Relaxed structures: ZrS3

A uniaxial stress strained ZrS3 along [001]. Positive strain is tensile. The atoms and the rest of the lattice relaxed, so that the only stress is the imposed one.

ZrS3 (P21/m), relaxed in HSE06+D3 (VASP):
{"group": "P2_1/m", "cell": {"a": 5.123, "b": 3.62, "c": 9.163, "beta": 96.7}, "sites": [["S", "2e", 0.0184, 0.75, 0.8216], ["S", "2e", 0.2612, 0.25, 0.5529], ["S", "2e", 0.3807, 0.25, 0.1765], ["Zr", "2e", 0.2185, 0.75, 0.3486]]}

ZrS3 (P21/m), -0.75% uniaxial strain along [001], relaxed in HSE06+D3 (VASP):
{"group": "P2_1/m", "cell": {"a": 5.125, "b": 3.622, "c": 9.094, "beta": 96.59}, "sites": [["S", "2e", 0.0179, 0.75, 0.8232], ["S", "2e", 0.2612, 0.25, 0.5534], ["S", "2e", 0.3809, 0.25, 0.1742], ["Zr", "2e", 0.2188, 0.75, 0.3477]]}

ZrS3 (P21/m), -0.75% uniaxial strain along [001], relaxed in rev-vdW-DF2 (VASP):
{"group": "P2_1/m", "cell": {"a": 5.135, "b": 3.627, "c": 8.911, "beta": 96.94}, "sites": [["S", "2e", 0.0268, 0.75, 0.8305], ["S", "2e", 0.2622, 0.25, 0.5559], ["S", "2e", 0.3786, 0.25, 0.1643], ["Zr", "2e", 0.2172, 0.75, 0.344]]}

ZrS3 (P21/m), -0.75% uniaxial strain along [001], relaxed in r2SCAN+D3(BJ) (VASP):
{"group": "P2_1/m", "cell": {"a": 5.138, "b": 3.635, "c": 8.917, "beta": 97.05}, "sites": [["S", "2e", 0.0244, 0.75, 0.8299], ["S", "2e", 0.2622, 0.25, 0.5551], ["S", "2e", 0.3751, 0.25, 0.1653], ["Zr", "2e", 0.2169, 0.75, 0.3444]]}

ZrS3 (P21/m), -1.5% uniaxial strain along [001], relaxed in HSE06+D3 (VASP):
{"group": "P2_1/m", "cell": {"a": 5.128, "b": 3.624, "c": 9.025, "beta": 96.38}, "sites": [["S", "2e", 0.016, 0.75, 0.8246], ["S", "2e", 0.2609, 0.25, 0.5539], ["S", "2e", 0.3824, 0.25, 0.1721], ["Zr", "2e", 0.2198, 0.75, 0.3469]]}

ZrS3 (P21/m), -1.5% uniaxial strain along [001], relaxed in rev-vdW-DF2 (VASP):
{"group": "P2_1/m", "cell": {"a": 5.139, "b": 3.631, "c": 8.844, "beta": 96.72}, "sites": [["S", "2e", 0.0251, 0.75, 0.8314], ["S", "2e", 0.262, 0.25, 0.5565], ["S", "2e", 0.3797, 0.25, 0.1622], ["Zr", "2e", 0.2182, 0.75, 0.3434]]}

ZrS3 (P21/m), -1.5% uniaxial strain along [001], relaxed in r2SCAN+D3(BJ) (VASP):
{"group": "P2_1/m", "cell": {"a": 5.142, "b": 3.639, "c": 8.849, "beta": 96.85}, "sites": [["S", "2e", 0.0229, 0.75, 0.8308], ["S", "2e", 0.262, 0.25, 0.5556], ["S", "2e", 0.376, 0.25, 0.1633], ["Zr", "2e", 0.2178, 0.75, 0.3438]]}

ZrS3 (P21/m), -2.25% uniaxial strain along [001], relaxed in HSE06+D3 (VASP):
{"group": "P2_1/m", "cell": {"a": 5.131, "b": 3.626, "c": 8.956, "beta": 96.19}, "sites": [["S", "2e", 0.0146, 0.75, 0.8259], ["S", "2e", 0.2607, 0.25, 0.5545], ["S", "2e", 0.3834, 0.25, 0.1701], ["Zr", "2e", 0.2207, 0.75, 0.3462]]}

ZrS3 (P21/m), -2.25% uniaxial strain along [001], relaxed in rev-vdW-DF2 (VASP):
{"group": "P2_1/m", "cell": {"a": 5.143, "b": 3.635, "c": 8.777, "beta": 96.54}, "sites": [["S", "2e", 0.0238, 0.75, 0.8322], ["S", "2e", 0.2619, 0.25, 0.5571], ["S", "2e", 0.3804, 0.25, 0.1603], ["Zr", "2e", 0.219, 0.75, 0.3428]]}

ZrS3 (P21/m), -2.25% uniaxial strain along [001], relaxed in r2SCAN+D3(BJ) (VASP):
{"group": "P2_1/m", "cell": {"a": 5.147, "b": 3.642, "c": 8.782, "beta": 96.68}, "sites": [["S", "2e", 0.0217, 0.75, 0.8317], ["S", "2e", 0.2619, 0.25, 0.5562], ["S", "2e", 0.3766, 0.25, 0.1613], ["Zr", "2e", 0.2186, 0.75, 0.3432]]}

ZrS3 (P21/m), -2.25% uniaxial strain along [001], other dimensions held, relaxed in HSE06+D3 (VASP):
{"group": "P2_1/m", "cell": {"a": 5.122, "b": 3.62, "c": 8.956, "beta": 96.56}, "sites": [["S", "2e", 0.0181, 0.75, 0.8266], ["S", "2e", 0.2612, 0.25, 0.5545], ["S", "2e", 0.3806, 0.25, 0.1697], ["Zr", "2e", 0.2192, 0.75, 0.3459]]}

ZrS3 (P21/m), -2.25% uniaxial strain along [001], other dimensions held, relaxed in rev-vdW-DF2 (VASP):
{"group": "P2_1/m", "cell": {"a": 5.13, "b": 3.625, "c": 8.777, "beta": 96.99}, "sites": [["S", "2e", 0.0282, 0.75, 0.833], ["S", "2e", 0.2625, 0.25, 0.5572], ["S", "2e", 0.3771, 0.25, 0.1598], ["Zr", "2e", 0.2173, 0.75, 0.3424]]}

ZrS3 (P21/m), -2.25% uniaxial strain along [001], other dimensions held, relaxed in r2SCAN+D3(BJ) (VASP):
{"group": "P2_1/m", "cell": {"a": 5.134, "b": 3.632, "c": 8.782, "beta": 97.11}, "sites": [["S", "2e", 0.0257, 0.75, 0.8325], ["S", "2e", 0.2625, 0.25, 0.5563], ["S", "2e", 0.3737, 0.25, 0.1609], ["Zr", "2e", 0.217, 0.75, 0.3429]]}
